Relaxed structures: Ti6CN5

Biaxial strain was applied to Ti6CN5 in the (001) plane. Positive strain is tensile. Indices refer to the conventional cell of the ordered crystal (C2/m). On the cubic axes of the simpler crystal in which C and N aren't told apart, (001) is of the type {210}. The atoms and the rest of the lattice relaxed, so that the only stress is the imposed one.

Ti6CN5 (C2/m), -3% biaxial strain in the (001) plane, relaxed in PBE (Quantum ESPRESSO):
{"group": "C2/m", "cell": {"a": 9.246, "b": 4.128, "c": 6.127, "beta": 108.02}, "sites": [["C", "2a", 0, 0, 0], ["N", "2c", 0, 0, 0.5], ["N", "4i", 0.1661, 0.5, 0.8312], ["N", "4i", 0.1667, 0.5, 0.3351], ["Ti", "2b", 0, 0.5, 0], ["Ti", "2d", 0, 0.5, 0.5], ["Ti", "4i", 0.1636, 0, 0.328], ["Ti", "4i", 0.1667, 0, 0.8359]]}

Ti6CN5 (C2/m), -1.5% biaxial strain in the (001) plane, relaxed in PBE (Quantum ESPRESSO):
{"group": "C2/m", "cell": {"a": 9.389, "b": 4.192, "c": 6.075, "beta": 108.19}, "sites": [["C", "2a", 0, 0, 0], ["N", "2c", 0, 0, 0.5], ["N", "4i", 0.1663, 0.5, 0.8313], ["N", "4i", 0.1665, 0.5, 0.3348], ["Ti", "2b", 0, 0.5, 0], ["Ti", "2d", 0, 0.5, 0.5], ["Ti", "4i", 0.1638, 0, 0.3291], ["Ti", "4i", 0.1662, 0, 0.8357]]}

Ti6CN5 (C2/m), +1.5% biaxial strain in the (001) plane, relaxed in PBE (Quantum ESPRESSO):
{"group": "C2/m", "cell": {"a": 9.675, "b": 4.32, "c": 5.992, "beta": 108.74}, "sites": [["C", "2a", 0, 0, 0], ["N", "2c", 0, 0, 0.5], ["N", "4i", 0.1661, 0.5, 0.3342], ["N", "4i", 0.1667, 0.5, 0.8319], ["Ti", "2b", 0, 0.5, 0], ["Ti", "2d", 0, 0.5, 0.5], ["Ti", "4i", 0.1644, 0, 0.3316], ["Ti", "4i", 0.1649, 0, 0.8353]]}

Ti6CN5 (C2/m), +3% biaxial strain in the (001) plane, relaxed in PBE (Quantum ESPRESSO):
{"group": "C2/m", "cell": {"a": 9.818, "b": 4.384, "c": 5.961, "beta": 109.14}, "sites": [["C", "2a", 0, 0, 0], ["N", "2c", 0, 0, 0.5], ["N", "4i", 0.1659, 0.5, 0.3339], ["N", "4i", 0.1668, 0.5, 0.8321], ["Ti", "2b", 0, 0.5, 0], ["Ti", "2d", 0, 0.5, 0.5], ["Ti", "4i", 0.1641, 0, 0.8357], ["Ti", "4i", 0.1646, 0, 0.3332]]}

Ti6CN5 (C2/m), +3% biaxial strain in the (001) plane, other dimensions held, relaxed in PBE (Quantum ESPRESSO):
{"group": "C2/m", "cell": {"a": 9.818, "b": 4.384, "c": 6.05, "beta": 108.95}, "sites": [["C", "2a", 0, 0, 0], ["N", "2c", 0, 0, 0.5], ["N", "4i", 0.1658, 0.5, 0.3342], ["N", "4i", 0.1667, 0.5, 0.8319], ["Ti", "2b", 0, 0.5, 0], ["Ti", "2d", 0, 0.5, 0.5], ["Ti", "4i", 0.1641, 0, 0.332], ["Ti", "4i", 0.1642, 0, 0.8358]]}
